Relaxed structures: ZnAl2SeTe3

In ZnAl2SeTe3, a fraction x of the Al atoms was replaced by Ga. Every composition used one cell of 7 atoms with 2 of these sites, and the atoms and the lattice relaxed.

ZnAl2SeTe3 (P1), relaxed in PBEsol+D3(BJ) (GPAW):
7
Lattice="5.7691 0.0199 -0.0174 -0.084 5.7647 0.0143 -2.7768 -2.9195 5.6735" pbc="T T T"
Zn 0.004 0.02 0.007
Al 2.721 2.773 0.018
Se 1.486 1.308 1.48
Te 4.124 4.373 1.535
Al 0.022 2.741 2.758
Te 1.595 -1.355 4.086
Te -1.608 1.223 4.11

ZnAl2SeTe3 (P1), relaxed in HSEsol (VASP):
7
Lattice="5.8655 0.0024 -0.0019 -0.1032 5.87 0.0026 -2.7987 -2.9757 5.7525" pbc="T T T"
Zn 5.863 0.014 0.001
Al 2.765 2.822 0.019
Se 1.456 1.4 1.454
Te 4.22 4.377 1.54
Al 0.018 2.792 2.789
Te 1.589 -1.44 4.189
Te -1.558 1.269 4.199

ZnAl2SeTe3 (P1), relaxed in vdW-DF2 (SIESTA):
7
Lattice="6.1453 0.0099 -0.0078 -0.1007 6.164 0.0054 -2.9415 -3.1258 6.0374" pbc="T T T"
Al 2.907 2.968 0.02
Se 1.533 1.502 1.53
Te 4.413 4.587 1.619
Al 0.018 2.938 2.934
Te 1.641 -1.501 4.391
Te -1.612 1.322 4.398
Zn 3.094 3.041 6.031

ZnAlGaSeTe3 (P1), relaxed in PBEsol+D3(BJ) (GPAW):
7
Lattice="5.743 0.0185 -0.0192 -0.0849 5.742 0.0172 -2.7654 -2.9046 5.7033" pbc="T T T"
Zn 0.012 0.023 0.006
Al 2.705 2.756 0.018
Se 1.491 1.288 1.484
Te 4.099 4.363 1.532
Ga 0.011 2.741 2.793
Te 1.599 -1.336 4.107
Te -1.618 1.209 4.133

ZnAlGaSeTe3 (P1), relaxed in r2SCAN (GPAW):
7
Lattice="5.914 0.0023 -0.0052 -0.1041 5.9202 0.004 -2.825 -2.9997 5.8212" pbc="T T T"
Zn 0.003 0.011 0
Al 2.786 2.841 0.019
Se 1.461 1.412 1.453
Te 4.268 4.411 1.533
Ga 0.004 2.828 2.839
Te 1.598 -1.463 4.252
Te -1.57 1.29 4.262

ZnAlGaSeTe3 (P1), relaxed in HSEsol (VASP):
7
Lattice="5.8491 -0.0001 -0.0036 -0.1054 5.8554 0.0054 -2.7912 -2.9643 5.7604" pbc="T T T"
Zn 0.005 0.016 0.002
Al 2.753 2.809 0.019
Se 1.46 1.385 1.458
Te 4.204 4.37 1.535
Ga 0.007 2.793 2.807
Te 1.593 -1.427 4.191
Te -1.567 1.26 4.204

ZnAlGaSeTe3 (P1), relaxed in vdW-DF2 (SIESTA):
7
Lattice="6.1381 0.0059 -0.0098 -0.1046 6.156 0.0085 -2.938 -3.1168 6.1057" pbc="T T T"
Al 2.899 2.955 0.02
Se 1.565 1.464 1.528
Te 4.379 4.605 1.613
Ga 0 2.949 2.988
Te 1.667 -1.47 4.453
Te -1.644 1.294 4.462
Zn -3.039 3.039 6.112

ZnGa2SeTe3 (P1), relaxed in r2SCAN (GPAW):
7
Lattice="5.8992 0.0049 -0.0059 -0.1013 5.9113 0.003 -2.8199 -2.9975 5.8137" pbc="T T T"
Zn 0.002 0.013 0.012
Ga 2.793 2.85 0.001
Se 1.463 1.396 1.463
Te 4.245 4.414 1.544
Ga 0.004 2.817 2.83
Te 1.604 -1.459 4.234
Te -1.58 1.283 4.25

ZnGa2SeTe3 (P1), relaxed in HSEsol (VASP):
7
Lattice="5.8349 0.0016 -0.0039 -0.1034 5.848 0.0054 -2.7856 -2.9614 5.7477" pbc="T T T"
Zn 0.003 0.017 0.012
Ga 2.757 2.814 0.005
Se 1.463 1.373 1.465
Te 4.181 4.372 1.545
Ga 0.008 2.786 2.798
Te 1.599 -1.422 4.171
Te -1.574 1.255 4.19

ZnGa2SeTe3 (P1), relaxed in HSE06 (VASP):
7
Lattice="5.9222 -0.0034 0.0027 -0.11 5.9371 0.0002 -2.8181 -3.0092 5.82" pbc="T T T"
Zn -0.001 0.012 0.009
Ga 2.801 2.859 0.006
Se 1.466 1.416 1.466
Te 4.254 4.415 1.561
Ga 0.006 2.829 2.83
Te 1.612 -1.467 4.24
Te -1.569 1.28 4.252
